Computed properties of Sr4GeSn (R-3m)

Sr4GeSn was derived from Mg4GeSn (R-3m) by replacing Mg by Sr.

How was it computed?
Structure relaxed by r2SCAN in the program VASP. Also run on that structure: the hybrid HSE06 (VASP). Relaxed separately: PBEsol (VASP).

Computing times, on virtual CPUs of a shared Intel Xeon server
Method | k-points | One run
r2SCAN (VASP) | 6×6×6 | 5.5 min on 2 CPUs
PBEsol (VASP) | 6×6×6 | 3.7 min on 1 CPU
SCAN (VASP) | 6×6×6 | 7.5 min on 1 CPU
mTASK (VASP) | 6×6×6 | 3.6 min on 2 CPUs
SOGGA11-X (VASP) | 3×3×3 | 3.3 min on 6 CPUs
HSE06 (VASP) | 6×6×6 | 12 min on 16 CPUs
One run is the wall time to compute the 6-atom cell from scratch, at fixed geometry with those k-points, plus any analysis of its bands, orbitals and charges, which differs between methods. HSE06 (VASP) takes its exact exchange from every second k-point along each axis.

The thermal expansion is from quasi-harmonic theory to first order, for the perfect crystal. Against 74 measured crystals, r2SCAN's mean coefficient was typically 10% off, and one time in ten 30% or more. PBEsol's was no worse, at 9% and 21%. The phonons were computed in supercells, with k-meshes of their own. The learned potential's expansion is only a rough guide: typically 10% off PBEsol's, and at times a third or more.

Where are the atoms?
The crystal is trigonal (R-3m). Its primitive cell in POSCAR format:
Sr4GeSn
1.0
2.7715 4.8004 0
-2.7715 4.8004 0
0 -3.2002 9.0293
Sr Ge Sn
4 1 1
Direct
0.1278 0.1278 0.3835
0.8722 0.8722 0.6165
0.3779 0.3779 0.1338
0.6221 0.6221 0.8662
0.5 0.5 0.5
0 0 0

What does the calculation predict?
Property | Method and value
Band gap (eV) | r2SCAN gives 0.60, HSE06 gives 0.81, PBEsol gives 0.31
Formation energy (eV/atom) | r2SCAN gives −0.685, PBEsol gives −0.557
Volume per atom (Å³) | r2SCAN gives 40.04, PBEsol gives 38.80
Mean linear thermal expansion coefficient at 300 K (10⁻⁶/K) | r2SCAN gives 15.1, PBEsol gives 15.6

In r2SCAN the gap is direct; the conduction edge is mainly Sr d and Sr p. SOGGA11-X typically makes a semiconductor's gap 1.6 eV too wide. The hybrid SOGGA11-X in the program VASP disagrees on the band gap, giving 2.20 eV. mTASK in the program VASP disagrees on the band gap, giving 1.21 eV.

What is known of its stability?
At 0 K, r2SCAN finds no imaginary vibration at the zone centre.